Relaxed structures: Cd3SSeTe

In Cd3SSeTe, every Cd atom was replaced by Mg, Zn or Hg. Each began in the structure of Cd3SSeTe, and the atoms and the lattice relaxed within its symmetry.

Mg3SSeTe (P3m1), relaxed in PBE (VASP):
{"group": "P3m1", "cell": {"a": 4.277, "c": 10.544}, "sites": [["Mg", "1a", 0, 0, 0.9834], ["Mg", "1b", "1/3", "2/3", 0.3606], ["Mg", "1c", "2/3", "1/3", 0.6582], ["S", "1b", "1/3", "2/3", 0.594], ["Se", "1c", "2/3", "1/3", 0.9042], ["Te", "1a", 0, 0, 0.2496]]}
